PtZrTiSe6 (Cm)

This crystal was derived from HfZrTiSe6 (Cm; itself made from HfSe2 by substitution) by replacing Hf by Pt.

We optimised the atoms and lattice with plane-wave r2SCAN+rVV10 in VASP, keeping the symmetry. We then ran the hybrid HSE06 (VASP) and TM (VASP) on the result. For comparison we relaxed it with rev-vdW-DF2 (VASP).

Computing times, on virtual CPUs of a shared Intel Xeon server
Method | k-points | One run
r2SCAN+rVV10 (VASP) | 9×5×9 | not given
rev-vdW-DF2 (VASP) | 9×5×9 | not given
TM (VASP) | 9×5×9 | not given
HSE06 (VASP) | 5×3×5 | not given
PBEsol+DMFT (w2dynamics) | 10×6×10 | 11 min on 16 CPUs
One run is the wall time to compute the 9-atom cell from scratch, at fixed geometry with those k-points, plus any analysis of its bands, orbitals and charges, which differs between methods. DMFT's k-points and times are for primitive cells, which can have fewer atoms, and one run covers its bands and all the iterations of its loop.

Spin-orbit coupling is left out of the properties listed below, though the crystal holds Pt. TM is Tao and Mo's meta-GGA, which comes from an expansion of the density matrix. TM typically makes a semiconductor's gap 1.0 eV too narrow.

data_PtZrTiSe6
_symmetry_space_group_name_H-M 'Cm'
_symmetry_Int_Tables_number 8
_cell_length_a 18.44
_cell_length_b 3.691
_cell_length_c 6.15
_cell_angle_alpha 90
_cell_angle_beta 90.7
_cell_angle_gamma 90
loop_
_atom_site_label
_atom_site_fract_x
_atom_site_fract_y
_atom_site_fract_z
Ti1 0.6726 0 0.9981
Se1 0.4496 0 0.7383
Se2 0.8914 0 0.2809
Se3 0.7762 0 0.7468
Se4 0.2161 0 0.2515
Se5 0.1063 0 0.7668
Se6 0.5511 0 0.2132
Zr1 0.3434 0 0.01
Pt1 0.9934 0 0.9943

Zr has 6 Se at 2.59 to 2.79 Å; Ti has 6 Se at 2.47 to 2.62 Å; Pt has 6 Se at 2.51 to 2.59 Å.

Property | Method and value
Band gap (eV) | r2SCAN+rVV10 gives 0.61, HSE06 gives 1.01, rev-vdW-DF2 gives 0.29, TM gives 0.47
Formation energy (eV/atom) | r2SCAN+rVV10 gives −1.068, rev-vdW-DF2 gives −0.927
Volume per atom (Å³) | r2SCAN+rVV10 gives 23.25, rev-vdW-DF2 gives 22.82
Harmonic-mean electron mass (m_e) | TM gives 0.690
Harmonic-mean hole mass (m_e) | r2SCAN+rVV10 gives 0.71, TM gives 0.73

In r2SCAN+rVV10 the gap is nearly direct; the valence edge is mainly Se p; the conduction edge is mainly Ti d and Zr d. Dynamical mean-field theory (PBEsol+DMFT in w2dynamics; U = 3.7 eV and J = 0.57 eV on Ti d; a static U of 3 eV on Se p) describes the paramagnet at 600 K. Such results depend on U and J, and a gap is typically 0.6 eV off. The paramagnet is an insulator, whose states are 7% Ti d just below the gap and 59% just above. It has a gap of about 0.4 eV and no large unscreened d moment.